Relaxed structures: La2CuAl

In La2CuAl, every Al atom was replaced by Si, Zn or Ga. Each began in the structure of La2CuAl, and the atoms and the lattice relaxed within its symmetry.

La2CuAl (Pmm2), relaxed in r2SCAN (our DFT code):
{"group": "Pmm2", "cell": {"a": 3.73, "b": 4.805, "c": 5.581}, "sites": [["Al", "1d", 0.5, 0.5, 0.851], ["Cu", "1c", 0.5, 0, 0.5729], ["La", "1a", 0, 0, 0.0053], ["La", "1b", 0, 0.5, 0.3931]]}

La2CuAl (Pmm2), relaxed in mBEEF (VASP):
{"group": "Pmm2", "cell": {"a": 3.704, "b": 4.796, "c": 5.532}, "sites": [["Al", "1d", 0.5, 0.5, 0.8555], ["Cu", "1c", 0.5, 0, 0.5697], ["La", "1a", 0, 0, 0.0026], ["La", "1b", 0, 0.5, 0.3945]]}

La2CuSi (Pmm2), unstable to distortion according to a learned potential, relaxed in r2SCAN (our DFT code):
{"group": "Pmm2", "cell": {"a": 3.99, "b": 4.517, "c": 5.345}, "sites": [["Cu", "1c", 0.5, 0, 0.5761], ["La", "1a", 0, 0, 0.9961], ["La", "1b", 0, 0.5, 0.4007], ["Si", "1d", 0.5, 0.5, 0.8495]]}

La2CuSi (Pmm2), unstable to distortion according to a learned potential, relaxed in mBEEF (VASP):
{"group": "Pmm2", "cell": {"a": 3.962, "b": 4.51, "c": 5.297}, "sites": [["Cu", "1c", 0.5, 0, 0.5738], ["La", "1a", 0, 0, 0.9944], ["La", "1b", 0, 0.5, 0.4009], ["Si", "1d", 0.5, 0.5, 0.8532]]}

La2CuZn (Pmm2), relaxed in r2SCAN (our DFT code):
{"group": "Pmm2", "cell": {"a": 3.694, "b": 4.859, "c": 5.468}, "sites": [["Cu", "1c", 0.5, 0, 0.5487], ["La", "1a", 0, 0, 0.9928], ["La", "1b", 0, 0.5, 0.4105], ["Zn", "1d", 0.5, 0.5, 0.8703]]}

La2CuZn (Pmm2), relaxed in mBEEF (VASP):
{"group": "Pmm2", "cell": {"a": 3.698, "b": 4.912, "c": 5.35}, "sites": [["Cu", "1c", 0.5, 0, 0.5379], ["La", "1a", 0, 0, 0.9912], ["La", "1b", 0, 0.5, 0.412], ["Zn", "1d", 0.5, 0.5, 0.8812]]}

La2CuGa (Pmm2), relaxed in r2SCAN (our DFT code):
{"group": "Pmm2", "cell": {"a": 3.737, "b": 4.796, "c": 5.501}, "sites": [["Cu", "1c", 0.5, 0, 0.5605], ["Ga", "1d", 0.5, 0.5, 0.8605], ["La", "1a", 0, 0, 0.9991], ["La", "1b", 0, 0.5, 0.4022]]}

La2CuGa (Pmm2), relaxed in mBEEF (VASP):
{"group": "Pmm2", "cell": {"a": 3.706, "b": 4.741, "c": 5.437}, "sites": [["Cu", "1c", 0.5, 0, 0.5624], ["Ga", "1d", 0.5, 0.5, 0.857], ["La", "1a", 0, 0, 0.0045], ["La", "1b", 0, 0.5, 0.3984]]}

La2CuSi (Pmm2), held on the lattice of La2CuAl, relaxed in PBEsol (our DFT code):
{"group": "Pmm2", "cell": {"a": 3.638, "b": 4.741, "c": 5.481}, "sites": [["Cu", "1c", 0.5, 0, 0.5602], ["La", "1a", 0, 0, 0.9983], ["La", "1b", 0, 0.5, 0.4005], ["Si", "1d", 0.5, 0.5, 0.8633]]}

La2CuSi (Pmm2), held on the lattice of La2CuAl, relaxed in r2SCAN (our DFT code):
{"group": "Pmm2", "cell": {"a": 3.731, "b": 4.804, "c": 5.58}, "sites": [["Cu", "1c", 0.5, 0, 0.5547], ["La", "1a", 0, 0, 0.9902], ["La", "1b", 0, 0.5, 0.4092], ["Si", "1d", 0.5, 0.5, 0.8682]]}

La2CuSi (Pmm2), held on the lattice of La2CuAl, relaxed in mBEEF (VASP):
{"group": "Pmm2", "cell": {"a": 3.704, "b": 4.797, "c": 5.532}, "sites": [["Cu", "1c", 0.5, 0, 0.5549], ["La", "1a", 0, 0, 0.9885], ["La", "1b", 0, 0.5, 0.4088], ["Si", "1d", 0.5, 0.5, 0.8701]]}
